Relaxed structures: TiHfCN

One point defect at a time was put into TiHfCN: Hf-on-Ti antisite; Hf vacancy; H interstitial. The perfect cell has 28 atoms. Its lattice was held, and the atoms relaxed.

A neutral Hf-on-Ti antisite in TiHfCN (R3m), 28-atom cell, relaxed in PBE (Quantum ESPRESSO):
{"group": "R3", "cell": {"a": 8.35, "c": 15.402}, "sites": [["C", "3a", 0, 0, 0.8172], ["C", "9b", 0.0471, 0.2375, 0.484], ["C", "9b", 0.1392, 0.7156, 0.8186], ["Hf", "3a", 0, 0, 0.0708], ["Hf", "3a", 0, 0, 0.5712], ["Hf", "9b", 0.0481, 0.2389, 0.2382], ["Hf", "9b", 0.1431, 0.7161, 0.5701], ["N", "3a", 0, 0, 0.3249], ["N", "9b", 0.0493, 0.242, 0.9899], ["N", "9b", 0.1435, 0.7145, 0.3244], ["Ti", "9b", 0.0465, 0.2351, 0.74], ["Ti", "9b", 0.1433, 0.7116, 0.0735]]}

A neutral H interstitial in TiHfCN (R3m), 28-atom cell, relaxed in PBE (Quantum ESPRESSO):
29
Lattice="4.734 -0.9111 -5.1339 3.156 3.6442 5.1339 1.578 -4.5553 5.1339" pbc="T T T"
N 4.806 -0.912 -1.311
Hf 4.792 -2.704 -0.029
Hf 0.059 -0.016 0.034
Hf 3.209 0.008 0.027
Hf 6.373 -0.005 0.047
C 4.786 -4.584 1.366
C 3.207 -1.832 1.366
C 6.364 -1.835 1.373
C 1.648 0.906 1.368
C 4.792 0.907 1.37
C 7.943 0.912 1.378
H 4.793 -3.536 1.836
Ti 6.515 -3.656 2.613
Ti 3.064 -3.637 2.605
Ti 1.644 -0.911 2.557
Ti 4.795 -0.923 2.567
Ti 7.927 -0.906 2.555
Ti 3.223 1.811 2.574
Ti 6.348 1.797 2.569
N 1.625 -2.741 3.826
N 4.786 -2.727 3.838
N 7.949 -2.739 3.841
N 3.212 -0.007 3.827
N 6.36 -0.005 3.827
N 4.783 2.731 3.826
Hf 3.216 -1.819 5.173
Hf 6.348 -1.823 5.163
Hf 4.785 0.915 5.16
C 4.778 -0.914 6.504
